Relaxed structures: PbSe

In a sheet of PbSe, every Se atom was replaced by S or Te. Each began in the structure of PbSe, and the atoms and the in-plane lattice relaxed within its symmetry.

A sheet of PbSe, relaxed in BLYP (VASP):
4
Lattice="0 4.5187 0 -4.5187 0 0 0 0 15.905" pbc="T T F"
Se -3.389 0 6.496
Pb -1.13 2.259 6.54
Pb -3.389 0 9.365
Se -1.13 2.259 9.409

A sheet of PbSe, relaxed in optB88-vdW (CP2K):
4
Lattice="0 4.4569 0 -4.4569 0 0 0 0 15.905" pbc="T T F"
Se -3.343 0 6.541
Pb -1.114 2.228 6.517
Pb -3.343 0 9.388
Se -1.114 2.228 9.364

A sheet of PbS, relaxed in PBEsol (GPAW):
4
Lattice="0 4.1611 0 -4.1611 0 0 0 0 15.7191" pbc="T T F"
Pb -1.04 2.081 6.454
S -3.121 0 6.606
S -1.04 2.081 9.113
Pb -3.121 0 9.265

A sheet of PbS, relaxed in optB88-vdW (CP2K):
4
Lattice="0 4.2803 0 -4.2803 0 0 0 0 15.7191" pbc="T T F"
Pb -1.07 2.14 6.391
S -3.21 0 6.615
S -1.07 2.14 9.104
Pb -3.21 0 9.328

A sheet of PbTe, relaxed in PBEsol (GPAW):
4
Lattice="0 4.5458 0 -4.5458 0 0 0 0 16.0701" pbc="T T F"
Te -3.409 0 6.377
Pb -1.136 2.273 6.705
Pb -3.409 0 9.365
Te -1.136 2.273 9.693

A sheet of PbTe, relaxed in BLYP (VASP):
4
Lattice="0 4.7769 0 -4.7769 0 0 0 0 16.0701" pbc="T T F"
Te -3.583 0 6.345
Pb -1.194 2.388 6.642
Pb -3.583 0 9.428
Te -1.194 2.388 9.725

A sheet of PbTe, relaxed in r2SCAN (VASP):
4
Lattice="0 4.6335 0 -4.6335 0 0 0 0 16.0701" pbc="T T F"
Te -3.475 0 6.4
Pb -1.158 2.317 6.665
Pb -3.475 0 9.405
Te -1.158 2.317 9.67

A sheet of PbTe, relaxed in optB88-vdW (CP2K):
4
Lattice="0 4.7146 0 -4.7146 0 0 0 0 16.0701" pbc="T T F"
Te -3.536 0 6.358
Pb -1.179 2.357 6.645
Pb -3.536 0 9.425
Te -1.179 2.357 9.712

A sheet of PbS, held on the lattice of PbSe, relaxed in PBEsol (GPAW):
4
Lattice="0 4.3197 0 -4.3197 0 0 0 0 15.905" pbc="T T F"
Pb -1.08 2.16 6.602
S -3.24 0 6.672
S -1.08 2.16 9.233
Pb -3.24 0 9.303

A sheet of PbS, held on the lattice of PbSe, relaxed in r2SCAN (VASP):
4
Lattice="0 4.3843 0 -4.3843 0 0 0 0 15.905" pbc="T T F"
Pb -1.096 2.192 6.582
S -3.288 0 6.692
S -1.096 2.192 9.213
Pb -3.288 0 9.323

A sheet of PbS, held on the lattice of PbSe, relaxed in optB88-vdW (CP2K):
4
Lattice="0 4.4563 0 -4.4563 0 0 0 0 15.905" pbc="T T F"
Pb -1.114 2.228 6.546
S -3.342 0 6.676
S -1.114 2.228 9.229
Pb -3.342 0 9.359
